Orthorhombic InGaAl4P6 from first principles

InGaAl4P6 was modelled from GaAl2P3 (I-4m2; itself made from AlP by substitution) by replacing 50% of the Ga by In in an ordered pattern.

Method
We optimised the atoms and lattice with plane-wave PBEsol in VASP, keeping the symmetry. We then ran G0W0@PBE (VASP) on the result. For comparison we relaxed it with the machine-learned potential PET-OMAD-S.

Computing times, on virtual CPUs of a shared server
Method | k-points | One run
PBEsol (VASP) | 5×5×5 | 2.4 min on 1 CPU
r2SCAN (VASP) | 5×5×5 | 4.3 min on 2 CPUs
HSE06 (VASP) | 3×3×3 | 2.4 min on 6 CPUs
G0W0@PBE (VASP) | 2×2×2 | 11 min on 16 CPUs
PET-OMAD-S | n/a | under 1 s on 1 CPU
One run is the wall time to compute the 12-atom cell from scratch, at fixed geometry with those k-points, plus any analysis of its bands, orbitals and charges, which differs between methods.

The G0W0@PBE gap is rough, as its k-mesh is coarse. The formation energy's elemental references include orthorhombic P.

Structure
{"space_group": "C222 (No. 21)", "abc_angstrom": [5.538, 16.539, 5.538], "angles": [90, 90, 90], "sites": [["Al", "4h", 0, 0.3307, 0.5], ["Al", "4g", 0, 0.1674, 0], ["P", "4k", 0.25, 0.75, 0.2452], ["P", "8l", 0.2385, 0.0876, 0.2631], ["In", "2b", 0, 0.5, 0], ["Ga", "2d", 0, 0, 0.5]]}

Properties
Band gap (eV): PBEsol gives 1.48, G0W0@PBE gives 2.21
Formation energy (eV/atom): PBEsol gives −0.477, PET-OMAD-S gives −0.473
Volume per atom (Å³): PBEsol gives 21.14, PET-OMAD-S gives 21.14
Mean static permittivity: PBEsol gives 11.4
Bulk modulus (GPa): PBEsol gives 83, PET-OMAD-S gives 79

In PBEsol the gap is direct in this ordered cell; the valence edge is mainly P p; the conduction edge is mainly P s and Al p.

Stability
At 0 K, PBEsol finds no imaginary vibration at the zone centre.